Crystal record: CdPbZr6 (P4/mmm)

CdPbZr6 was modelled from MgZr3 (I4/mmm) by replacing Mg by Cd, then making a 1 + 1 superlattice of Cd and Pb (001) planes.

Method
r2SCAN: meta-GGA DFT (VASP), gave the structure
HSE06: hybrid DFT (VASP), at the r2SCAN geometry
PBEsol: plane-wave DFT (GPAW), relaxed for itself
PET-MAD-S 1.6: machine-learned potential, relaxed for itself

Computing times, on virtual CPUs of a shared Intel Xeon server
Method | k-points | One run
r2SCAN (VASP) | 8×8×4 | not given
r2SCAN (GPAW) | 8×8×4 | 4 min on 8 CPUs
PBEsol (GPAW) | 8×8×4 | 2.9 min on 4 CPUs
LAK (VASP) | 8×8×4 | not given
MS1 (VASP) | 8×8×4 | not given
HSE06 (VASP) | 8×8×4 | not given
PET-MAD-S 1.6 | n/a | under 1 s on 1 CPU
One run is the wall time to compute the 8-atom cell from scratch, at fixed geometry with those k-points, plus any analysis of its bands, orbitals and charges, which differs between methods. HSE06 (VASP) takes its exact exchange from every second k-point along each axis.

HSE06 tends to make a metal's bands too wide and its moments too large, so a GGA is often nearer to measurement. The density of states is a broadened average over interpolated bands, and can be 20% or more from the value at the Fermi level itself.

Structure
The crystal is tetragonal (P4/mmm). Its primitive cell in POSCAR format:
CdPbZr6
1.0
0.0006 -4.3581 0
-4.3581 -0.0006 0
0 0 -9.5557
Pb Cd Zr
1 1 6
Direct
0 0 0
0.5 0.5 0.5
0.5 0.5 0
0 0 0.5
0.5 0 0.7448
0 0.5 0.2552
0 0.5 0.7448
0.5 0 0.2552

Properties
Formation energy (eV/atom): r2SCAN gives −0.154, PBEsol gives −0.164, PET-MAD-S 1.6 gives −0.156
Volume per atom (Å³): r2SCAN gives 22.69, PBEsol gives 21.71, PET-MAD-S 1.6 gives 22.61
Bulk modulus (GPa): PET-MAD-S 1.6 gives 86
Density of states within 0.4 eV of E_F (states/eV per atom): r2SCAN gives 0.90, HSE06 gives 0.67, PBEsol gives 0.99

It has no band gap in r2SCAN, and the states at the Fermi level are mainly Zr d. It has none in HSE06 either.

Stability
At 0 K, PET-MAD-S 1.6 finds no imaginary vibration in a supercell of 32 atoms.